Relaxed structures: Co2AlSi

In Co2AlSi, every Si atom was replaced by Ti, Mn or Ge. Each began in the structure of Co2AlSi, and the atoms and the lattice relaxed within its symmetry.

Co2AlSi (P4/mmm), spin-polarized, relaxed in optB88-vdW (VASP):
{"group": "P4/mmm", "cell": {"a": 3.962, "c": 2.83}, "sites": [["Al", "1b", 0, 0, 0.5], ["Co", "2f", 0, 0.5, 0], ["Si", "1d", 0.5, 0.5, 0.5]]}

Co2AlSi (P4/mmm), spin-polarized, relaxed in GAM (VASP):
{"group": "P4/mmm", "cell": {"a": 3.928, "c": 2.793}, "sites": [["Al", "1b", 0, 0, 0.5], ["Co", "2f", 0, 0.5, 0], ["Si", "1d", 0.5, 0.5, 0.5]]}

Co2AlSi (P4/mmm), spin-polarized, relaxed in HSE12s (our DFT code):
{"group": "P4/mmm", "cell": {"a": 3.939, "c": 2.824}, "sites": [["Al", "1b", 0, 0, 0.5], ["Co", "2f", 0, 0.5, 0], ["Si", "1d", 0.5, 0.5, 0.5]]}

Co2TiAl (P4/mmm), spin-polarized, relaxed in optB88-vdW (VASP):
{"group": "P4/mmm", "cell": {"a": 4.094, "c": 2.93}, "sites": [["Al", "1b", 0, 0, 0.5], ["Co", "2f", 0, 0.5, 0], ["Ti", "1d", 0.5, 0.5, 0.5]]}

Co2TiAl (P4/mmm), spin-polarized, relaxed in GAM (VASP):
{"group": "P4/mmm", "cell": {"a": 4.112, "c": 2.938}, "sites": [["Al", "1b", 0, 0, 0.5], ["Co", "2f", 0, 0.5, 0], ["Ti", "1d", 0.5, 0.5, 0.5]]}

Co2MnAl (P4/mmm), spin-polarized, relaxed in optB88-vdW (VASP):
{"group": "P4/mmm", "cell": {"a": 3.995, "c": 2.872}, "sites": [["Al", "1b", 0, 0, 0.5], ["Co", "2f", 0, 0.5, 0], ["Mn", "1d", 0.5, 0.5, 0.5]]}

Co2MnAl (P4/mmm), spin-polarized, relaxed in GAM (VASP) (doubtful):
{"group": "P4/mmm", "cell": {"a": 4.036, "c": 2.932}, "sites": [["Al", "1b", 0, 0, 0.5], ["Co", "2f", 0, 0.5, 0], ["Mn", "1d", 0.5, 0.5, 0.5]]}

Co2MnAl (P4/mmm), spin-polarized, relaxed in HSE06 (our DFT code) (doubtful):
{"group": "P4/mmm", "cell": {"a": 4.044, "c": 3.103}, "sites": [["Al", "1b", 0, 0, 0.5], ["Co", "2f", 0, 0.5, 0], ["Mn", "1d", 0.5, 0.5, 0.5]]}

Co2MnAl (P4/mmm), spin-polarized, relaxed in HSE12s (our DFT code) (doubtful):
{"group": "P4/mmm", "cell": {"a": 4.248, "c": 3.19}, "sites": [["Al", "1b", 0, 0, 0.5], ["Co", "2f", 0, 0.5, 0], ["Mn", "1d", 0.5, 0.5, 0.5]]}

Co2AlGe (P4/mmm), spin-polarized, relaxed in PBEsol (our DFT code):
{"group": "P4/mmm", "cell": {"a": 3.992, "c": 2.871}, "sites": [["Al", "1b", 0, 0, 0.5], ["Co", "2f", 0, 0.5, 0], ["Ge", "1d", 0.5, 0.5, 0.5]]}

Co2AlGe (P4/mmm), spin-polarized, relaxed in optB88-vdW (VASP):
{"group": "P4/mmm", "cell": {"a": 4.049, "c": 2.909}, "sites": [["Al", "1b", 0, 0, 0.5], ["Co", "2f", 0, 0.5, 0], ["Ge", "1d", 0.5, 0.5, 0.5]]}

Co2AlGe (P4/mmm), spin-polarized, relaxed in GAM (VASP):
{"group": "P4/mmm", "cell": {"a": 4.018, "c": 2.87}, "sites": [["Al", "1b", 0, 0, 0.5], ["Co", "2f", 0, 0.5, 0], ["Ge", "1d", 0.5, 0.5, 0.5]]}

Co2AlGe (P4/mmm), spin-polarized, relaxed in HSE06 (our DFT code):
{"group": "P4/mmm", "cell": {"a": 4.006, "c": 2.882}, "sites": [["Al", "1b", 0, 0, 0.5], ["Co", "2f", 0, 0.5, 0], ["Ge", "1d", 0.5, 0.5, 0.5]]}

Co2AlGe (P4/mmm), spin-polarized, relaxed in HSE12s (our DFT code) (doubtful):
{"group": "P4/mmm", "cell": {"a": 4.037, "c": 2.942}, "sites": [["Al", "1b", 0, 0, 0.5], ["Co", "2f", 0, 0.5, 0], ["Ge", "1d", 0.5, 0.5, 0.5]]}

Co2AlGe (P4/mmm), held on the lattice of Co2AlSi, spin-polarized, relaxed in r2SCAN (our DFT code):
{"group": "P4/mmm", "cell": {"a": 3.93, "c": 2.801}, "sites": [["Al", "1b", 0, 0, 0.5], ["Co", "2f", 0, 0.5, 0], ["Ge", "1d", 0.5, 0.5, 0.5]]}

Co2AlGe (P4/mmm), held on the lattice of Co2AlSi, spin-polarized, relaxed in PBEsol (our DFT code):
{"group": "P4/mmm", "cell": {"a": 3.924, "c": 2.798}, "sites": [["Al", "1b", 0, 0, 0.5], ["Co", "2f", 0, 0.5, 0], ["Ge", "1d", 0.5, 0.5, 0.5]]}

Co2AlGe (P4/mmm), held on the lattice of Co2AlSi, spin-polarized, relaxed in optB88-vdW (VASP):
{"group": "P4/mmm", "cell": {"a": 3.962, "c": 2.83}, "sites": [["Al", "1b", 0, 0, 0.5], ["Co", "2f", 0, 0.5, 0], ["Ge", "1d", 0.5, 0.5, 0.5]]}

Co2AlGe (P4/mmm), held on the lattice of Co2AlSi, spin-polarized, relaxed in GAM (VASP):
{"group": "P4/mmm", "cell": {"a": 3.928, "c": 2.792}, "sites": [["Al", "1b", 0, 0, 0.5], ["Co", "2f", 0, 0.5, 0], ["Ge", "1d", 0.5, 0.5, 0.5]]}

Co2AlGe (P4/mmm), held on the lattice of Co2AlSi, spin-polarized, relaxed in HSE06 (our DFT code):
{"group": "P4/mmm", "cell": {"a": 3.934, "c": 2.797}, "sites": [["Al", "1b", 0, 0, 0.5], ["Co", "2f", 0, 0.5, 0], ["Ge", "1d", 0.5, 0.5, 0.5]]}

Co2AlGe (P4/mmm), held on the lattice of Co2AlSi, spin-polarized, relaxed in HSE12s (our DFT code):
{"group": "P4/mmm", "cell": {"a": 3.939, "c": 2.824}, "sites": [["Al", "1b", 0, 0, 0.5], ["Co", "2f", 0, 0.5, 0], ["Ge", "1d", 0.5, 0.5, 0.5]]}
